Relaxed structures: W4SeTe7

In W4SeTe7, every W atom was replaced by Nb or Mo. Each began in the structure of W4SeTe7, and the atoms and the lattice relaxed within its symmetry.

Nb4SeTe7 (Pm), relaxed in rVV10:
{"group": "Pm", "cell": {"a": 6.427, "b": 3.706, "c": 13.943, "beta": 91.74}, "sites": [["Nb", "1a", 0.1729, 0, 0.7439], ["Nb", "1a", 0.8585, 0, 0.2516], ["Nb", "1b", 0.3337, 0.5, 0.252], ["Nb", "1b", 0.6348, 0.5, 0.744], ["Se", "1b", 0.3093, 0.5, 0.627], ["Te", "1a", 0.1718, 0, 0.1155], ["Te", "1a", 0.1886, 0, 0.3894], ["Te", "1a", 0.8138, 0, 0.6159], ["Te", "1a", 0.8311, 0, 0.8733], ["Te", "1b", 0.3291, 0.5, 0.8845], ["Te", "1b", 0.67, 0.5, 0.1215], ["Te", "1b", 0.6865, 0.5, 0.3815]]}

Mo4SeTe7 (Pm), relaxed in rVV10:
{"group": "Pm", "cell": {"a": 6.176, "b": 3.567, "c": 14.137, "beta": 90.04}, "sites": [["Mo", "1a", 0.173, 0, 0.7452], ["Mo", "1a", 0.8341, 0, 0.2521], ["Mo", "1b", 0.3331, 0.5, 0.2513], ["Mo", "1b", 0.6596, 0.5, 0.7453], ["Se", "1b", 0.3325, 0.5, 0.631], ["Te", "1a", 0.1663, 0, 0.1217], ["Te", "1a", 0.1685, 0, 0.3819], ["Te", "1a", 0.8334, 0, 0.6165], ["Te", "1a", 0.8342, 0, 0.8734], ["Te", "1b", 0.3321, 0.5, 0.878], ["Te", "1b", 0.6659, 0.5, 0.3815], ["Te", "1b", 0.6673, 0.5, 0.122]]}
